NbMo2VS8 (P-6m2)

NbMo2VS8 was modelled from WMo2VS8 (P-6m2; itself made from WS2 by substitution) by replacing W by Nb.

How was it computed?
The geometry is from PBE+D3(BJ) (VASP, 500 eV cutoff) under symmetry constraints. Single-point runs followed with r2SCAN (Quantum ESPRESSO).

Computing times, on virtual CPUs of a shared server
Method | k-points | One run
PBE+D3(BJ) (VASP) | 11×11×1 | not given
r2SCAN (Quantum ESPRESSO) | 11×11×1 | 8.6 min on 8 CPUs
One run is the wall time to compute the 12-atom cell from scratch, at fixed geometry with those k-points, plus any analysis of its bands, orbitals and charges, which differs between methods.

The density of states is a broadened average over interpolated bands, and can be 20% or more from the value at the Fermi level itself. The formation energy's elemental references include the S8 molecule. The spins were started parallel, and another order may lie lower.

Where are the atoms?
The crystal is hexagonal (P-6m2). Its primitive cell in POSCAR format:
NbMo2VS8
1.0
2.7585 0 -1.5926
-2.7585 0 -1.5926
0 23.774 0
S V Mo Nb
8 1 2 1
Direct
0.3333 0.6667 0.9325
0.6667 0.3333 0.6822
0.3333 0.6667 0.0675
0.6667 0.3333 0.8126
0.3333 0.6667 0.4382
0.6667 0.3333 0.1874
0.3333 0.6667 0.5618
0.6667 0.3333 0.3178
0.6667 0.3333 0.5
0.3333 0.6667 0.7474
0.3333 0.6667 0.2526
0.6667 0.3333 0

What does the calculation predict?
Property | Method and value
Formation energy (eV/atom) | PBE+D3(BJ) gives −1.030
Spin moment per atom (μB) | PBE+D3(BJ) gives 0.07, r2SCAN gives 0.08
Volume per atom (Å³) | PBE+D3(BJ) gives 17.41
Density of states within 0.4 eV of E_F (states/eV per atom) | PBE+D3(BJ) gives 0.32, r2SCAN gives 0.25

It has no band gap in PBE+D3(BJ), and the states at the Fermi level are mainly Nb d, V d and S p.